Relaxed structures: InGaPAs

Films of InGaPAs with (11-20) faces were cut to different thicknesses. Each has the bulk's composition, and bare surfaces. Indices refer to the conventional cell of the ordered crystal (R3m). The in-plane lattice was held at the bulk's, and all atoms relaxed.

InGaPAs (R3m), relaxed in PBE (Quantum ESPRESSO):
{"group": "R3m", "cell": {"a": 4.135, "c": 40.68}, "sites": [["As", "3a", 0, 0, 0.2489], ["As", "3a", 0, 0, 0.9961], ["Ga", "3a", 0, 0, 0.1876], ["Ga", "3a", 0, 0, 0.9351], ["In", "3a", 0, 0, 0.4399], ["In", "3a", 0, 0, 0.688], ["P", "3a", 0, 0, 0.5034], ["P", "3a", 0, 0, 0.751]]}

The (11-20) surface of InGaPAs (R3m), 4.1 Å film, relaxed in PBE (Quantum ESPRESSO):
16
Lattice="13.7709 0.0004 0 -1.2421 7.0545 0 0 0 15.0686" pbc="T T F"
As -0.385 3.674 6.069
P 9.497 5.584 6.214
As 3.217 1.87 6.308
P 6.839 0.233 6.496
Ga 1.828 3.735 7.163
In 11.874 5.555 7.163
In 9.257 0.286 7.302
Ga 5.476 1.992 7.282
In 8.636 3.813 7.767
Ga 4.855 5.519 7.787
Ga 2.449 0.207 7.906
In 12.495 2.028 7.906
P 6.218 3.76 8.572
As 2.596 5.398 8.76
P 10.118 2.057 8.854
As 0.236 0.146 9

The (11-20) surface of InGaPAs (R3m), 6.2 Å film, relaxed in PBE (Quantum ESPRESSO):
24
Lattice="13.7709 0.0004 0 -1.2421 7.0545 0 0 0 17.1372" pbc="T T F"
As -0.455 3.455 6.101
P 9.336 5.262 6.224
As 3.177 1.754 6.311
P 6.713 0.039 6.452
In 11.822 5.54 6.723
In 9.227 0.263 6.833
Ga 1.855 3.768 6.889
Ga 5.524 2.014 7.004
As 0.225 0.167 8.569
Ga 2.692 0.683 8.569
P 10.119 1.961 8.569
In 12.682 2.477 8.569
P 6.221 3.717 8.569
In 8.802 4.189 8.569
As 2.594 5.463 8.569
Ga 5.077 5.936 8.569
Ga 5.524 2.014 10.133
Ga 1.855 3.768 10.248
In 9.227 0.263 10.304
In 11.822 5.54 10.415
P 6.713 0.039 10.685
As 3.177 1.754 10.826
P 9.336 5.262 10.913
As -0.455 3.455 11.036

The (11-20) surface of InGaPAs (R3m), 8.3 Å film, relaxed in PBE (Quantum ESPRESSO):
32
Lattice="13.7709 0.0004 0 -1.2421 7.0545 0 0 0 19.2058" pbc="T T F"
As -0.42 3.481 6.002
P 9.32 5.267 6.168
As 3.192 1.758 6.329
P 6.695 0.033 6.524
In 11.797 5.473 6.776
In 9.198 0.199 6.969
Ga 1.839 3.729 6.979
Ga 5.494 1.978 7.168
In 12.621 2.357 8.333
In 8.772 4.104 8.411
Ga 2.619 0.564 8.455
Ga 5.04 5.85 8.535
As 0.176 0.091 8.593
P 10.086 1.906 8.618
As 2.569 5.399 8.645
P 6.209 3.67 8.659
P 6.83 0.143 10.547
As 3.191 1.872 10.561
As -0.445 3.618 10.613
P 9.465 5.433 10.587
Ga 5.661 2.322 10.671
In 9.393 0.577 10.795
Ga 1.998 4.091 10.751
In 12 5.884 10.873
Ga 4.873 5.505 12.038
Ga 2.461 0.202 12.227
In 8.577 3.726 12.237
In 12.418 1.945 12.43
P 6.074 3.56 12.681
As 2.571 5.285 12.877
P 9.941 1.739 13.037
As -1.041 7.008 13.204

The (11-20) surface of InGaPAs (R3m), 10.3 Å film, relaxed in PBE (Quantum ESPRESSO):
40
Lattice="13.7709 0.0004 0 -1.2421 7.0545 0 0 0 21.2744" pbc="T T F"
As -0.42 3.435 5.995
P 9.285 5.204 6.179
As 3.188 1.734 6.358
P 5.42 7.051 6.575
In 11.779 5.431 6.693
In 9.173 0.156 6.919
Ga 1.836 3.715 6.963
Ga 5.482 1.958 7.193
In 12.622 2.346 8.355
As 0.187 0.085 8.46
Ga 2.635 0.562 8.512
P 10.081 1.897 8.524
In 8.754 4.093 8.468
As 2.574 5.395 8.619
Ga 5.039 5.849 8.624
P 6.198 3.66 8.683
P 6.809 0.088 10.637
In 9.387 0.569 10.637
As 3.185 1.829 10.637
Ga 5.667 2.293 10.637
As -0.479 3.573 10.637
Ga 1.959 4.041 10.637
P 9.401 5.377 10.637
In 11.938 5.842 10.637
P 6.198 3.66 12.591
Ga 5.039 5.849 12.65
As 2.574 5.395 12.656
As 0.187 0.085 12.814
Ga 2.635 0.562 12.763
P 10.081 1.897 12.75
In 8.754 4.093 12.807
In 12.622 2.346 12.919
Ga 5.482 1.958 14.081
Ga 1.836 3.715 14.311
In 9.173 0.156 14.356
In 11.779 5.431 14.581
P 5.42 7.051 14.699
As 3.188 1.734 14.917
P 9.285 5.204 15.095
As -0.42 3.435 15.279
